Relaxed structures: BaAg2TiF8

One point defect at a time was put into BaAg2TiF8: F vacancy (1-fold site); Ar interstitial. The perfect cell has 36 atoms. Its lattice was held, and the atoms relaxed.

BaAg2TiF8 (P2/m), relaxed in HSE06 (our DFT code):
{"group": "P2/m", "cell": {"a": 4.598, "b": 7.61, "c": 5.72, "beta": 92.83}, "sites": [["Ag", "2i", 0, 0.2529, 0], ["Ba", "1g", 0.5, 0, 0.5], ["F", "2m", 0.0154, 0, 0.2499], ["F", "2n", 0.1862, 0.5, 0.2834], ["F", "4o", 0.3447, 0.3185, 0.6781], ["Ti", "1h", 0.5, 0.5, 0.5]]}

BaAg2TiF8 (P2/m), relaxed in PBEsol (our DFT code):
{"group": "P2/m", "cell": {"a": 4.521, "b": 7.545, "c": 5.555, "beta": 94.67}, "sites": [["Ag", "2i", 0, 0.2518, 0], ["Ba", "1g", 0.5, 0, 0.5], ["F", "2m", 0.0046, 0, 0.7517], ["F", "2n", 0.1815, 0.5, 0.2631], ["F", "4o", 0.3369, 0.3166, 0.6769], ["Ti", "1h", 0.5, 0.5, 0.5]]}

BaAg2TiF8 (P2/m), relaxed in r2SCAN+rVV10 (our DFT code):
{"group": "P2/m", "cell": {"a": 4.478, "b": 7.601, "c": 5.408, "beta": 98.26}, "sites": [["Ag", "2i", 0, 0.2537, 0], ["Ba", "1g", 0.5, 0, 0.5], ["F", "2m", 0.0401, 0, 0.7574], ["F", "2n", 0.1364, 0.5, 0.2837], ["F", "4o", 0.3798, 0.318, 0.7011], ["Ti", "1h", 0.5, 0.5, 0.5]]}

BaAg2TiF8 (P2/m), relaxed in WC (SIESTA):
{"group": "P2/m", "cell": {"a": 4.428, "b": 7.533, "c": 5.434, "beta": 98.65}, "sites": [["Ag", "2i", 0, 0.2539, 0], ["Ba", "1g", 0.5, 0, 0.5], ["F", "2m", 0.0406, 0, 0.7577], ["F", "2n", 0.1254, 0.5, 0.2887], ["F", "4o", 0.3896, 0.3155, 0.7052], ["Ti", "1h", 0.5, 0.5, 0.5]]}

A neutral F vacancy (1-fold site) in BaAg2TiF8 (P2/m), 36-atom cell, spin-polarized, relaxed in HSE06 (our DFT code):
35
Lattice="4.9561 0 -5.6477 0 -7.61 0 -8.8377 0 -5.8308" pbc="T T T"
F -4.097 0 -10.275
F -5.263 -5.126 -9.493
F -5.263 -2.484 -9.493
Ba -1.894 0 -8.861
Ba -6.316 0 -8.696
Ti -1.126 -3.805 -8.553
Ti -6.158 -3.805 -8.511
F -2.152 -5.1 -7.675
F -2.152 -2.51 -7.675
F -6.909 -5.223 -7.536
F -6.909 -2.387 -7.536
F -4.06 0 -7.342
F 0.13 0 -7.281
F 2.229 -5.342 -7.191
F -4.78 -3.805 -7.195
F 2.229 -2.268 -7.191
F -0.168 -3.805 -6.951
Ag -4.029 -5.691 -5.846
Ag -4.029 -1.919 -5.846
Ag 0.203 -5.754 -5.637
Ag 0.203 -1.856 -5.637
F -4.395 0 -4.491
F -6.288 -5.084 -4.256
F -6.288 -2.526 -4.256
F 0.387 0 -4.327
F -1.964 -5.212 -4.047
F -1.964 -2.398 -4.047
F 1.321 -3.805 -3.902
F -4.243 -3.805 -3.522
Ba -2.304 0 -2.876
Ti -2.289 -3.805 -2.684
F -0.617 -3.805 -1.698
F 0.018 0 -1.626
Ag -0.214 -5.695 -0.25
Ag -0.214 -1.914 -0.25

A neutral F vacancy (1-fold site) in BaAg2TiF8 (P2/m), 36-atom cell, spin-polarized, relaxed in PBEsol (our DFT code):
35
Lattice="4.9597 0 -5.5484 0 -7.5445 0 -8.6021 0 -5.516" pbc="T T T"
F -3.878 0 -9.878
F -5.023 -5.102 -9.231
F -5.023 -2.443 -9.231
Ba -1.691 0 -8.502
Ti -5.931 -3.772 -8.255
Ti -1.046 -3.772 -8.264
F -2.045 -5.113 -7.363
F -2.045 -2.431 -7.363
F -6.705 -5.198 -7.262
F -6.705 -2.347 -7.262
F 2.289 -5.231 -6.972
F 2.289 -2.314 -6.972
F -3.898 0 -7.044
F 0.417 0 -7.009
F -4.581 -3.772 -6.887
F -0.057 -3.772 -6.625
Ag -3.966 -5.65 -5.612
Ag -3.966 -1.894 -5.612
Ag 0.214 -5.705 -5.461
Ag 0.214 -1.839 -5.461
F -4.224 0 -4.266
F 0.2 0 -4.169
F -6.2 -5.091 -4.095
F -6.2 -2.454 -4.095
F -1.854 -5.123 -3.868
F 1.284 -3.772 -3.947
F -1.854 -2.421 -3.868
F -4.109 -3.772 -3.312
Ba 2.518 0 -2.885
Ba -2.144 0 -2.688
Ti -2.229 -3.772 -2.553
F -0.559 -3.772 -1.715
F 0.178 0 -1.505
Ag 0.067 -5.606 -0.14
Ag 0.067 -1.938 -0.14

A neutral F vacancy (1-fold site) in BaAg2TiF8 (P2/m), 36-atom cell, spin-polarized, relaxed in r2SCAN (our DFT code):
35
Lattice="5.0292 0 -5.55 0 -7.6084 0 -8.5421 0 -5.3561" pbc="T T T"
F -3.845 0 -9.753
F -4.926 -5.124 -9.084
F -4.926 -2.484 -9.084
Ba -1.587 0 -8.423
Ti -0.977 -3.804 -8.217
Ti -5.827 -3.804 -8.101
F -1.948 -5.154 -7.281
F -1.948 -2.454 -7.281
F -6.601 -5.216 -7.122
F -6.601 -2.392 -7.122
F 2.378 -5.275 -6.894
F 2.378 -2.334 -6.894
F -3.766 0 -6.903
F 0.516 0 -6.888
F -4.47 -3.804 -6.766
F 0.058 -3.804 -6.613
Ag -3.803 -5.691 -5.48
Ag -3.803 -1.917 -5.48
Ag 0.259 -5.732 -5.374
Ag 0.259 -1.876 -5.374
F -4.197 0 -4.145
F 0.16 0 -4.098
F -6.24 -5.129 -4.045
F -6.24 -2.48 -4.045
F 1.315 -3.804 -3.95
F -1.84 -5.172 -3.81
F -1.84 -2.436 -3.81
F -4.105 -3.804 -3.305
Ba 2.549 0 -2.889
Ba -2.09 0 -2.565
Ti -2.237 -3.804 -2.488
F -0.532 -3.804 -1.657
F 0.315 0 -1.436
Ag 0.088 -5.625 -0.129
Ag 0.088 -1.983 -0.129

A neutral F vacancy (1-fold site) in BaAg2TiF8 (P2/m), 36-atom cell, spin-polarized, relaxed in r2SCAN+rVV10 (our DFT code):
35
Lattice="5.0768 0 -5.5209 0 -7.6008 0 -8.349 0 -5.0821" pbc="T T T"
F -3.758 0 -9.552
F -4.687 -5.116 -8.799
F -4.687 -2.485 -8.799
Ba -1.431 0 -8.275
Ti -0.836 -3.8 -8.062
Ti -5.597 -3.8 -7.822
F -1.801 -5.153 -7.128
F -1.801 -2.448 -7.128
F -6.371 -5.215 -6.855
F -6.371 -2.386 -6.855
F 2.505 -5.254 -6.719
F 2.505 -2.346 -6.719
F -3.534 0 -6.711
F 0.65 0 -6.708
F -4.249 -3.8 -6.484
F 0.206 -3.8 -6.474
Ag -3.634 -5.714 -5.295
Ag -3.634 -1.887 -5.295
Ag 0.3 -5.725 -5.233
Ag 0.3 -1.875 -5.233
F -4.089 0 -3.965
F 0.094 0 -3.985
F -6.118 -5.132 -3.914
F 1.339 -3.8 -3.934
F -6.118 -2.469 -3.914
F -1.754 -5.178 -3.663
F -1.754 -2.423 -3.663
F -4.012 -3.8 -3.191
Ba 2.554 0 -2.903
Ti -2.177 -3.8 -2.365
Ba -2.002 0 -2.357
F -0.44 -3.8 -1.606
F 0.477 0 -1.351
Ag 0.105 -5.599 -0.12
Ag 0.105 -2.002 -0.12

A neutral F vacancy (1-fold site) in BaAg2TiF8 (P2/m), 36-atom cell, spin-polarized, relaxed in WC (SIESTA):
35
Lattice="5.0438 0 -5.5619 0 -7.5329 0 -8.2312 0 -5.0727" pbc="T T T"
F -3.65 0 -9.521
F -4.683 -5.095 -8.859
F -4.683 -2.438 -8.859
Ba -1.407 0 -8.23
Ti -0.77 -3.766 -8.06
Ti -5.526 -3.766 -7.835
F -1.658 -5.123 -7.054
F -1.658 -2.41 -7.054
F -6.217 -5.184 -6.79
F 2.582 -5.225 -6.803
F -6.217 -2.349 -6.79
F 2.582 -2.308 -6.803
F -3.484 0 -6.67
F 0.72 0 -6.737
F -4.069 -3.766 -6.598
F 0.398 -3.766 -6.567
Ag 0.341 -5.676 -5.288
Ag -3.676 -5.644 -5.272
Ag -3.676 -1.889 -5.272
Ag 0.341 -1.857 -5.288
F -4.114 0 -3.961
F 0.143 0 -4.016
F -6.091 -5.099 -3.857
F 1.236 -3.766 -3.897
F -6.091 -2.434 -3.857
F -1.713 -5.139 -3.724
F -1.713 -2.394 -3.724
F -3.944 -3.766 -3.272
Ba 2.522 0 -2.898
Ti -2.099 -3.766 -2.412
Ba -1.987 0 -2.448
F -0.373 -3.766 -1.653
F 0.407 0 -1.378
Ag 0.06 -5.563 -0.117
Ag 0.06 -1.969 -0.117
